Relaxed structures: Mn4GeS8

One point defect at a time was put into Mn4GeS8: Mn vacancy (site 1 of 2); Ge interstitial. The perfect cell has 26 atoms. Its lattice was held, and the atoms relaxed.

Mn4GeS8 (R-3m), spin-polarized, relaxed in r2SCAN:
{"group": "R-3m", "cell": {"a": 6.942, "c": 17.896}, "sites": [["Ge", "3b", 0, 0, 0.5], ["Mn", "3a", 0, 0, 0], ["Mn", "9e", 0, 0.5, 0], ["S", "6c", 0, 0, 0.2616], ["S", "18h", 0.0103, 0.5051, 0.2578]]}

Mn4GeS8 (R-3m), spin-polarized, relaxed in PBEsol:
{"group": "R-3m", "cell": {"a": 6.603, "c": 18.013}, "sites": [["Ge", "3b", 0, 0, 0.5], ["Mn", "3a", 0, 0, 0], ["Mn", "9e", 0, 0.5, 0], ["S", "6c", 0, 0, 0.261], ["S", "18h", 0.0065, 0.5032, 0.2597]]}

Mn4GeS8 (R-3m), spin-polarized, relaxed in r2SCAN+rVV10:
{"group": "R-3m", "cell": {"a": 6.907, "c": 17.662}, "sites": [["Ge", "3b", 0, 0, 0.5], ["Mn", "3a", 0, 0, 0], ["Mn", "9e", 0, 0.5, 0], ["S", "6c", 0, 0, 0.26], ["S", "18h", 0.0091, 0.5046, 0.2566]]}

A neutral Mn vacancy (site 1 of 2) in Mn4GeS8 (R-3m), 26-atom cell, spin-polarized, relaxed in r2SCAN:
{"group": "R-3m", "cell": {"a": 6.942, "c": 35.791}, "sites": [["Ge", "6c", 0, 0, 0.2581], ["Mn", "3b", 0, 0, 0.5], ["Mn", "9d", 0, 0.5, 0.5], ["Mn", "9e", 0, 0.5, 0], ["S", "6c", 0, 0, 0.131], ["S", "6c", 0, 0, 0.3689], ["S", "18h", 0.013, 0.5065, 0.3704], ["S", "18h", 0.0139, 0.5069, 0.8702]]}

A neutral Mn vacancy (site 1 of 2) in Mn4GeS8 (R-3m), 26-atom cell, spin-polarized, relaxed in PBEsol:
{"group": "R-3m", "cell": {"a": 6.603, "c": 36.027}, "sites": [["Ge", "6c", 0, 0, 0.2585], ["Mn", "3b", 0, 0, 0.5], ["Mn", "9d", 0, 0.5, 0.5], ["Mn", "9e", 0, 0.5, 0], ["S", "6c", 0, 0, 0.1304], ["S", "6c", 0, 0, 0.3692], ["S", "18h", 0.0013, 0.5007, 0.3702], ["S", "18h", 0.0081, 0.504, 0.87]]}

A neutral Mn vacancy (site 1 of 2) in Mn4GeS8 (R-3m), 26-atom cell, spin-polarized, relaxed in r2SCAN+rVV10:
{"group": "R-3m", "cell": {"a": 6.907, "c": 35.324}, "sites": [["Ge", "6c", 0, 0, 0.2573], ["Mn", "3b", 0, 0, 0.5], ["Mn", "9d", 0, 0.5, 0.5], ["Mn", "9e", 0, 0.5, 0], ["S", "6c", 0, 0, 0.1302], ["S", "6c", 0, 0, 0.3696], ["S", "18h", 0.0111, 0.5056, 0.3709], ["S", "18h", 0.0148, 0.5074, 0.871]]}

A neutral Ge interstitial in Mn4GeS8 (R-3m), 26-atom cell, spin-polarized, relaxed in r2SCAN:
{"group": "C2/m", "cell": {"a": 12.024, "b": 6.942, "c": 12.586, "beta": 108.57}, "sites": [["Ge", "2a", 0, 0, 0], ["Ge", "2b", 0, 0.5, 0], ["Ge", "2c", 0, 0, 0.5], ["Mn", "4i", 0.245, 0.5, 0.7435], ["Mn", "4i", 0.2462, 0, 0.744], ["Mn", "8j", 0.0027, 0.2516, 0.2522], ["S", "4i", 0.1147, 0.5, 0.8614], ["S", "4i", 0.1152, 0, 0.8613], ["S", "4i", 0.1183, 0, 0.3652], ["S", "4i", 0.1202, 0.5, 0.3599], ["S", "8j", 0.1208, 0.2469, 0.6328], ["S", "8j", 0.126, 0.2499, 0.132]]}

A neutral Ge interstitial in Mn4GeS8 (R-3m), 26-atom cell, spin-polarized, relaxed in PBEsol:
{"group": "C2/m", "cell": {"a": 11.437, "b": 6.603, "c": 12.599, "beta": 107.61}, "sites": [["Ge", "2b", 0, 0.5, 0], ["Ge", "2c", 0, 0, 0.5], ["Ge", "2d", 0, 0.5, 0.5], ["Mn", "4i", 0.2456, 0, 0.2452], ["Mn", "4i", 0.2484, 0.5, 0.2464], ["Mn", "8j", 0.002, 0.2488, 0.7513], ["S", "4i", 0.116, 0, 0.3593], ["S", "4i", 0.1177, 0.5, 0.3587], ["S", "4i", 0.1178, 0.5, 0.8616], ["S", "4i", 0.1204, 0, 0.8593], ["S", "8j", 0.1254, 0.2563, 0.1385], ["S", "8j", 0.1293, 0.2477, 0.6386]]}

A neutral Ge interstitial in Mn4GeS8 (R-3m), 26-atom cell, spin-polarized, relaxed in r2SCAN+rVV10:
{"group": "C2/m", "cell": {"a": 11.962, "b": 6.907, "c": 12.432, "beta": 108.71}, "sites": [["Ge", "2a", 0, 0, 0], ["Ge", "2b", 0, 0.5, 0], ["Ge", "2c", 0, 0, 0.5], ["Mn", "4i", 0.2452, 0.5, 0.7432], ["Mn", "4i", 0.2464, 0, 0.7423], ["Mn", "8j", 0.0026, 0.2521, 0.2531], ["S", "4i", 0.1161, 0.5, 0.8629], ["S", "4i", 0.1165, 0, 0.8621], ["S", "4i", 0.1194, 0, 0.3675], ["S", "4i", 0.1208, 0.5, 0.3637], ["S", "8j", 0.1207, 0.2483, 0.6303], ["S", "8j", 0.1265, 0.2503, 0.132]]}
